Rb4PtNiH4 (P4/mmm)

This crystal was modelled from K4PtNiH4 (P4/mmm; itself made from Na4PtPdH4 by substitution) by replacing K by Rb.

VASP relaxed the cell in PBEsol, with PBE PAW potentials (H, Ni, Rb_sv, Pt), a 520 eV cutoff, Gaussian smearing of 0.1 eV. That geometry also served for PBE (GPAW). A copy was also relaxed with the machine-learned potential MACE-MPA-0.

Computing times, on virtual CPUs of a shared server
Method | k-points | One run
PBEsol (VASP) | 6×6×2 | not given
PBE (GPAW) | 6×6×2 | 2.2 min on 2 CPUs
MACE-MPA-0 | n/a | under 1 s on 1 CPU
One run is the wall time to compute the 10-atom cell from scratch, at fixed geometry with those k-points, plus any analysis of its bands, orbitals and charges, which differs between methods.

The properties listed below are for a state with no moment on Ni. Spin-orbit coupling is left out of the properties listed below, though the crystal holds Pt.

data_Rb4PtNiH4
_symmetry_space_group_name_H-M 'P4/mmm'
_symmetry_Int_Tables_number 123
_cell_length_a 4.195
_cell_length_b 4.195
_cell_length_c 12.463
_cell_angle_alpha 90
_cell_angle_beta 90
_cell_angle_gamma 90
loop_
_atom_site_label
_atom_site_fract_x
_atom_site_fract_y
_atom_site_fract_z
H1 0.5 0.5 0.3662
H2 0 0 0.1255
Rb1 0.5 0.5 0.1358
Rb2 0 0 0.3657
Ni1 0 0 0
Pt1 0.5 0.5 0.5

Method | Band gap (eV) | Formation energy (eV/atom) | Volume per atom (Å³) | Bulk modulus (GPa)
PBEsol | 0.12 | −0.110 | 21.93 | n/a
MACE-MPA-0 | n/a | −0.151 | 23.88 | 14
PBE | 0.23 | n/a | n/a | n/a

The PBEsol gap is so narrow that the bands may be crossed or inverted.

At 0 K, MACE-MPA-0 finds no imaginary vibration in a supercell of 40 atoms.